Relaxed structures: WSe2

In WSe2, one W atom in 8 was replaced by V, In or Bi. All runs used one cell of 24 atoms, in which the atoms and the lattice relaxed.

V substituting for W in WSe2 (P63/mmc), 1 in 8, spin-polarized, relaxed in PBE+D3(BJ) (GPAW):
{"group": "P-6m2", "cell": {"a": 6.568, "c": 12.651}, "sites": [["Se", "2g", 0, 0, 0.1329], ["Se", "2h", "1/3", "2/3", 0.3673], ["Se", "6n", 0.3274, 0.1637, 0.3698], ["Se", "6n", 0.5001, 0.0002, 0.133], ["V", "1b", 0, 0, 0.5], ["W", "1c", "1/3", "2/3", 0], ["W", "3j", 0.3333, 0.1667, 0], ["W", "3k", 0.0003, 0.5001, 0.5]]}

In substituting for W in WSe2 (P63/mmc), 1 in 8, spin-polarized, relaxed in PBE+D3(BJ) (GPAW):
{"group": "P-6m2", "cell": {"a": 6.682, "c": 12.698}, "sites": [["In", "1b", 0, 0, 0.5], ["Se", "2g", 0, 0, 0.1308], ["Se", "2h", "1/3", "2/3", 0.372], ["Se", "6n", 0.0001, 0.5, 0.1309], ["Se", "6n", 0.3507, 0.1753, 0.3632], ["W", "1c", "1/3", "2/3", 0], ["W", "3j", 0.3334, 0.1667, 0], ["W", "3k", 0.5029, 0.0058, 0.5]]}

Bi substituting for W in WSe2 (P63/mmc), 1 in 8, spin-polarized, relaxed in PBE+D3(BJ) (GPAW):
{"group": "P-6m2", "cell": {"a": 6.758, "c": 12.641}, "sites": [["Bi", "1b", 0, 0, 0.5], ["Se", "2g", 0, 0, 0.1304], ["Se", "2h", "1/3", "2/3", 0.3746], ["Se", "6n", 0.0002, 0.5001, 0.1303], ["Se", "6n", 0.3621, 0.181, 0.3608], ["W", "1c", "1/3", "2/3", 0], ["W", "3j", 0.3335, 0.1668, 0], ["W", "3k", 0.5067, 0.0135, 0.5]]}
